Orthorhombic MgRuAl from first principles

This crystal was built from MgRuGa (Pmmm) by replacing Ga by Al.

r2SCAN: meta-GGA DFT (our DFT code), gave the structure
HSE06: hybrid DFT (our DFT code), relaxed for itself
PBEsol: plane-wave DFT (our DFT code), relaxed for itself
PET-OMat-S: machine-learned potential, relaxed for itself

Computing times, on virtual CPUs of a shared AMD EPYC server
Method | k-points | One run
r2SCAN (our DFT code) | 13×10×8 | 54 s on 1 CPU
r2SCAN (VASP) | 13×10×8 | not given
PBEsol (our DFT code) | 13×10×8 | 38 s on 1 CPU
r2SCAN+SOC (VASP) | 13×10×8 | not given
SCAN (VASP) | 13×10×8 | not given
r2SCAN-L (VASP) | 13×10×8 | not given
HSE06 (our DFT code) | 11×8×7 | 36 s on 4 CPUs
HISS (our DFT code) | 11×8×7 | 40 s on 4 CPUs
RPA@PBEsol (VASP) | n/a | not given
PET-OMat-S | n/a | under 1 s on 1 CPU
PBEsol+DMFT (w2dynamics) | 16×12×10 | not given
One run is the wall time to compute the 3-atom cell from scratch, at fixed geometry with those k-points, plus any analysis of its bands, orbitals and charges, which differs between methods. The RPA's time for a cell covers about twenty starts of its program, on the primitive cell and several k-meshes, which count as one run. DMFT's k-points and times are for primitive cells, which can have fewer atoms, and one run covers its bands and all the iterations of its loop.

r2SCAN tends to overstate a metal's moments. HSE06 tends to make a metal's bands too wide and its moments too large, so a GGA is often nearer to measurement. The density of states is a broadened average over interpolated bands, and can be 20% or more from the value at the Fermi level itself. The spins were started parallel, and another order may lie lower.

The crystal is orthorhombic (Pmmm). Its primitive cell in fractional coordinates:
a, b, c = 2.898, 4.061, 4.655 Å; α, β, γ = 90°, 90°, 90°
Mg 0 0 0
Al 0 0.5 0.5
Ru 0.5 0 0.5

At 0 K, r2SCAN finds no imaginary vibration at the zone centre, though PET-OMat-S finds it unstable, with imaginary vibration in a supercell of 48 atoms (down to 42i cm⁻¹). The RPA's numerical error is about 5 meV per atom in a crystal with a clear gap and 15 in one without, or at times three times that, so it doesn't resolve smaller differences. In RPA@PBEsol (VASP), at the r2SCAN geometry and so with some strain energy, this crystal's formation energy from the elements is −0.235 eV/atom.

Formation energy (eV/atom): r2SCAN gives −0.286, HSE06 gives −0.367, PBEsol gives −0.201, PET-OMat-S gives −0.259
Spin moment per atom (μB): r2SCAN gives 0.11, HSE06 gives 0.14, PBEsol gives 0.06
Volume per atom (Å³): r2SCAN gives 18.26, HSE06 gives 18.17, PBEsol gives 18.07, PET-OMat-S gives 18.53
Bulk modulus (GPa): HSE06 gives 105, PBEsol gives 104, PET-OMat-S gives 93
Density of states at E_F (states/eV per atom): r2SCAN gives 0.33, HSE06 gives 0.24, PBEsol gives 0.55
Shear modulus (GPa): HSE06 gives 57, PBEsol gives 52, PET-OMat-S gives 43
Debye temperature from elasticity (K): HSE06 gives 440, PBEsol gives 420, PET-OMat-S gives 388

It has no band gap in r2SCAN. It has none in HSE06 or HISS either. Dynamical mean-field theory (PBEsol+DMFT in w2dynamics; U = 4.7 eV and J = 0.62 eV on Ru d) describes the paramagnet at 600 K. Such results depend on U and J. The paramagnet is a Fermi liquid. It has a mass enhancement of 1.4 and no large unscreened d moment.